Crystal record: Zn3Bi2 (P-3m1)

This crystal was built from Zn3Sb2 (C2/m) by relaxing it anew from a structure of space group P-3m1, then replacing Sb by Bi.

PBEsol: plane-wave DFT (VASP), gave the structure
HSE06: hybrid DFT (VASP), at the PBEsol geometry
MACE-MPA-0: machine-learned potential, relaxed for itself

Computing times, on virtual CPUs of a shared Intel Xeon server
Method | k-points | One run
PBEsol (VASP) | 10×10×5 | 78 s on 1 CPU
r2SCAN (VASP) | 10×10×5 | 3.3 min on 2 CPUs
HSE06 (VASP) | 10×10×6 | 17 min on 16 CPUs
HSE12s (VASP) | 10×10×6 | 19 min on 16 CPUs
MACE-MPA-0 | n/a | under 1 s on 1 CPU
One run is the wall time to compute the 5-atom cell from scratch, at fixed geometry with those k-points, plus any analysis of its bands, orbitals and charges, which differs between methods. HSE06 (VASP) takes its exact exchange from every second k-point along each axis. HSE12s (VASP) takes its exact exchange from every second k-point along each axis.

PBEsol: This metal's shear constants change too much with the k-mesh or smearing to give. HSE06 tends to make a metal's bands too wide and its moments too large, so a GGA is often nearer to measurement. The density of states is a broadened average over interpolated bands, and can be 20% or more from the value at the Fermi level itself.

The crystal is trigonal (P-3m1). Its primitive cell in POSCAR format:
Zn3Bi2
1.0
4.2476 0 0
-2.1238 3.6785 0
0 0 7.4727
Zn Bi
3 2
Direct
0 0 0
0.3333 0.6667 0.4113
0.6667 0.3333 0.5887
0.3333 0.6667 0.7849
0.6667 0.3333 0.2151

At 0 K, PBEsol finds no imaginary vibration at the zone centre, though local-orbital PBEsol in the program SIESTA finds it unstable against strain. In PBEsol it is unstable against its elements.

Property | Method and value
Formation energy (eV/atom) | PBEsol gives 0.173, MACE-MPA-0 gives 0.122
Volume per atom (Å³) | PBEsol gives 23.35, MACE-MPA-0 gives 24.79
Bulk modulus (GPa) | PBEsol gives 53, MACE-MPA-0 gives 43
Density of states at E_F (states/eV per atom) | PBEsol gives 0.37, HSE06 gives 0.28
Highest phonon at Γ (cm⁻¹) | PBEsol gives 152, MACE-MPA-0 gives 130

It has no band gap in PBEsol. It has none in HSE06 or HSE12s either. Local-orbital PBEsol in the program SIESTA disagrees on the formation energy, giving 0.316 eV/atom. TM in the program VASP has no result, as its relaxation didn't settle in 14 steps.